Relaxed structures: Sn3Ge4SeTe6

In Sn3Ge4SeTe6, one Se atom in 4 was replaced by P or As. All runs used one cell of 56 atoms, in which the atoms and the lattice relaxed.

Sn3Ge4SeTe6 (R3m), relaxed in r2SCAN:
{"group": "R3m", "cell": {"a": 4.271, "c": 78.55}, "sites": [["Ge", "3a", 0, 0, 0.0015], ["Ge", "3a", 0, 0, 0.1388], ["Ge", "3a", 0, 0, 0.4262], ["Ge", "3a", 0, 0, 0.7137], ["Se", "3a", 0, 0, 0.4983], ["Sn", "3a", 0, 0, 0.286], ["Sn", "3a", 0, 0, 0.5673], ["Sn", "3a", 0, 0, 0.8492], ["Te", "3a", 0, 0, 0.0748], ["Te", "3a", 0, 0, 0.2128], ["Te", "3a", 0, 0, 0.3624], ["Te", "3a", 0, 0, 0.6501], ["Te", "3a", 0, 0, 0.7874], ["Te", "3a", 0, 0, 0.9315]]}

Sn3Ge4SeTe6 (R3m), relaxed in PBEsol:
{"group": "R3m", "cell": {"a": 4.241, "c": 74.585}, "sites": [["Ge", "3a", 0, 0, 0.2851], ["Ge", "3a", 0, 0, 0.5727], ["Ge", "3a", 0, 0, 0.8601], ["Ge", "3a", 0, 0, 0.9974], ["Se", "3a", 0, 0, 0.5033], ["Sn", "3a", 0, 0, 0.1505], ["Sn", "3a", 0, 0, 0.4319], ["Sn", "3a", 0, 0, 0.713], ["Te", "3a", 0, 0, 0.0696], ["Te", "3a", 0, 0, 0.2133], ["Te", "3a", 0, 0, 0.3506], ["Te", "3a", 0, 0, 0.6383], ["Te", "3a", 0, 0, 0.7884], ["Te", "3a", 0, 0, 0.9259]]}

Sn3Ge4SeTe6 (R3m), relaxed in r2SCAN+rVV10:
{"group": "R3m", "cell": {"a": 4.254, "c": 76.861}, "sites": [["Ge", "3a", 0, 0, 0.2859], ["Ge", "3a", 0, 0, 0.5735], ["Ge", "3a", 0, 0, 0.8608], ["Ge", "3a", 0, 0, 0.9983], ["Se", "3a", 0, 0, 0.5021], ["Sn", "3a", 0, 0, 0.1506], ["Sn", "3a", 0, 0, 0.4323], ["Sn", "3a", 0, 0, 0.7137], ["Te", "3a", 0, 0, 0.0689], ["Te", "3a", 0, 0, 0.2128], ["Te", "3a", 0, 0, 0.3502], ["Te", "3a", 0, 0, 0.6379], ["Te", "3a", 0, 0, 0.7876], ["Te", "3a", 0, 0, 0.9254]]}

P substituting for Se in Sn3Ge4SeTe6 (R3m), 1 in 4, relaxed in r2SCAN:
{"group": "R3m", "cell": {"a": 8.478, "c": 78.824}, "sites": [["Ge", "3a", 0, 0, 0.002], ["Ge", "3a", 0, 0, 0.1385], ["Ge", "3a", 0, 0, 0.4264], ["Ge", "3a", 0, 0, 0.7143], ["Ge", "9b", 0.0002, 0.5001, 0.0021], ["Ge", "9b", 0.0008, 0.5004, 0.7144], ["Ge", "9b", 0.0028, 0.5014, 0.4268], ["Ge", "9b", 0.008, 0.504, 0.1393], ["P", "3a", 0, 0, 0.4967], ["Se", "9b", 0.002, 0.501, 0.4974], ["Sn", "3a", 0, 0, 0.2863], ["Sn", "3a", 0, 0, 0.5668], ["Sn", "3a", 0, 0, 0.8482], ["Sn", "9b", 0.0001, 0.5, 0.2864], ["Sn", "9b", 0.168, 0.336, 0.9001], ["Sn", "9b", 0.1762, 0.3524, 0.1809], ["Te", "3a", 0, 0, 0.0752], ["Te", "3a", 0, 0, 0.2123], ["Te", "3a", 0, 0, 0.3629], ["Te", "3a", 0, 0, 0.6506], ["Te", "3a", 0, 0, 0.7877], ["Te", "3a", 0, 0, 0.932], ["Te", "9b", 0.0005, 0.5003, 0.2122], ["Te", "9b", 0.1667, 0.3334, 0.9838], ["Te", "9b", 0.1667, 0.3334, 0.6961], ["Te", "9b", 0.1667, 0.3335, 0.265], ["Te", "9b", 0.1668, 0.3336, 0.1205], ["Te", "9b", 0.1669, 0.3337, 0.4083]]}

P substituting for Se in Sn3Ge4SeTe6 (R3m), 1 in 4, relaxed in PBEsol:
{"group": "R3m", "cell": {"a": 8.424, "c": 74.719}, "sites": [["Ge", "3a", 0, 0, 0.0028], ["Ge", "3a", 0, 0, 0.1399], ["Ge", "3a", 0, 0, 0.4274], ["Ge", "3a", 0, 0, 0.7152], ["Ge", "9b", 0.0007, 0.5003, 0.0029], ["Ge", "9b", 0.003, 0.5015, 0.7155], ["Ge", "9b", 0.0072, 0.5036, 0.4282], ["Ge", "9b", 0.0144, 0.5072, 0.1407], ["P", "3a", 0, 0, 0.4954], ["Se", "9b", 0.0001, 0.5, 0.4964], ["Sn", "3a", 0, 0, 0.2872], ["Sn", "3a", 0, 0, 0.568], ["Sn", "3a", 0, 0, 0.8491], ["Sn", "9b", 0.1672, 0.3344, 0.6204], ["Sn", "9b", 0.1693, 0.3386, 0.901], ["Sn", "9b", 0.1757, 0.3513, 0.1816], ["Te", "3a", 0, 0, 0.0746], ["Te", "3a", 0, 0, 0.2107], ["Te", "3a", 0, 0, 0.3621], ["Te", "3a", 0, 0, 0.6496], ["Te", "3a", 0, 0, 0.7872], ["Te", "3a", 0, 0, 0.9303], ["Te", "9b", 0.0002, 0.5001, 0.6494], ["Te", "9b", 0.0004, 0.5002, 0.2113], ["Te", "9b", 0.0004, 0.5002, 0.9303], ["Te", "9b", 0.1668, 0.3335, 0.1199], ["Te", "9b", 0.1669, 0.3337, 0.6951], ["Te", "9b", 0.167, 0.3339, 0.4075]]}

As substituting for Se in Sn3Ge4SeTe6 (R3m), 1 in 4, relaxed in r2SCAN:
{"group": "R3m", "cell": {"a": 8.487, "c": 78.944}, "sites": [["As", "3a", 0, 0, 0.0037], ["Ge", "3a", 0, 0, 0.0738], ["Ge", "3a", 0, 0, 0.3616], ["Ge", "3a", 0, 0, 0.498], ["Ge", "3a", 0, 0, 0.7859], ["Ge", "9b", 0.1668, 0.3336, 0.8313], ["Ge", "9b", 0.1671, 0.3342, 0.1191], ["Ge", "9b", 0.1681, 0.3363, 0.4067], ["Ge", "9b", 0.1705, 0.3409, 0.6945], ["Se", "9b", 0.1671, 0.3342, 0.3358], ["Sn", "3a", 0, 0, 0.2136], ["Sn", "3a", 0, 0, 0.6517], ["Sn", "3a", 0, 0, 0.933], ["Sn", "9b", 0.0021, 0.501, 0.9329], ["Sn", "9b", 0.0113, 0.5056, 0.6521], ["Sn", "9b", 0.1667, 0.3334, 0.5468], ["Te", "3a", 0, 0, 0.1372], ["Te", "3a", 0, 0, 0.2874], ["Te", "3a", 0, 0, 0.4249], ["Te", "3a", 0, 0, 0.5679], ["Te", "3a", 0, 0, 0.7127], ["Te", "3a", 0, 0, 0.8494], ["Te", "9b", 0.0001, 0.5, 0.8495], ["Te", "9b", 0.0001, 0.5001, 0.1373], ["Te", "9b", 0.0002, 0.5001, 0.5681], ["Te", "9b", 0.0004, 0.5002, 0.4252], ["Te", "9b", 0.1667, 0.3334, 0.0464], ["Te", "9b", 0.1667, 0.3334, 0.6208]]}

As substituting for Se in Sn3Ge4SeTe6 (R3m), 1 in 4, relaxed in PBEsol:
{"group": "R3m", "cell": {"a": 8.432, "c": 74.848}, "sites": [["As", "3a", 0, 0, 0.9955], ["Ge", "3a", 0, 0, 0.2151], ["Ge", "3a", 0, 0, 0.5029], ["Ge", "3a", 0, 0, 0.6397], ["Ge", "3a", 0, 0, 0.9272], ["Ge", "9b", 0.0005, 0.5002, 0.5029], ["Ge", "9b", 0.0021, 0.501, 0.2154], ["Ge", "9b", 0.0049, 0.5025, 0.9279], ["Ge", "9b", 0.0091, 0.5046, 0.6403], ["Se", "9b", 0.0002, 0.5001, 0.9964], ["Sn", "3a", 0, 0, 0.0681], ["Sn", "3a", 0, 0, 0.3491], ["Sn", "3a", 0, 0, 0.7872], ["Sn", "9b", 0.1671, 0.3342, 0.1205], ["Sn", "9b", 0.1686, 0.3372, 0.4013], ["Sn", "9b", 0.1718, 0.3435, 0.6821], ["Te", "3a", 0, 0, 0.1496], ["Te", "3a", 0, 0, 0.2867], ["Te", "3a", 0, 0, 0.4305], ["Te", "3a", 0, 0, 0.5744], ["Te", "3a", 0, 0, 0.7113], ["Te", "3a", 0, 0, 0.862], ["Te", "9b", 0.0002, 0.5001, 0.4305], ["Te", "9b", 0.0002, 0.5001, 0.2864], ["Te", "9b", 0.0003, 0.5002, 0.1495], ["Te", "9b", 0.1668, 0.3335, 0.0448], ["Te", "9b", 0.1668, 0.3336, 0.1951], ["Te", "9b", 0.1669, 0.3339, 0.9073]]}

As substituting for Se in Sn3Ge4SeTe6 (R3m), 1 in 4, relaxed in r2SCAN+rVV10:
{"group": "R3m", "cell": {"a": 8.456, "c": 77.153}, "sites": [["As", "3a", 0, 0, 0.0038], ["Ge", "3a", 0, 0, 0.0735], ["Ge", "3a", 0, 0, 0.3611], ["Ge", "3a", 0, 0, 0.4979], ["Ge", "3a", 0, 0, 0.7856], ["Ge", "9b", 0.1668, 0.3336, 0.8312], ["Ge", "9b", 0.1673, 0.3345, 0.1188], ["Ge", "9b", 0.1684, 0.3368, 0.4063], ["Ge", "9b", 0.1708, 0.3416, 0.694], ["Se", "9b", 0.1669, 0.3338, 0.3359], ["Sn", "3a", 0, 0, 0.2134], ["Sn", "3a", 0, 0, 0.6512], ["Sn", "3a", 0, 0, 0.9325], ["Sn", "9b", 0.0003, 0.5002, 0.2134], ["Sn", "9b", 0.0028, 0.5014, 0.9325], ["Sn", "9b", 0.0109, 0.5054, 0.6516], ["Te", "3a", 0, 0, 0.1376], ["Te", "3a", 0, 0, 0.2878], ["Te", "3a", 0, 0, 0.4251], ["Te", "3a", 0, 0, 0.5686], ["Te", "3a", 0, 0, 0.7128], ["Te", "3a", 0, 0, 0.8499], ["Te", "9b", 0, 0.5, 0.85], ["Te", "9b", 0.0001, 0.5001, 0.1377], ["Te", "9b", 0.0002, 0.5001, 0.5687], ["Te", "9b", 0.0004, 0.5002, 0.4254], ["Te", "9b", 0.1667, 0.3333, 0.6211], ["Te", "9b", 0.1668, 0.3335, 0.0465]]}
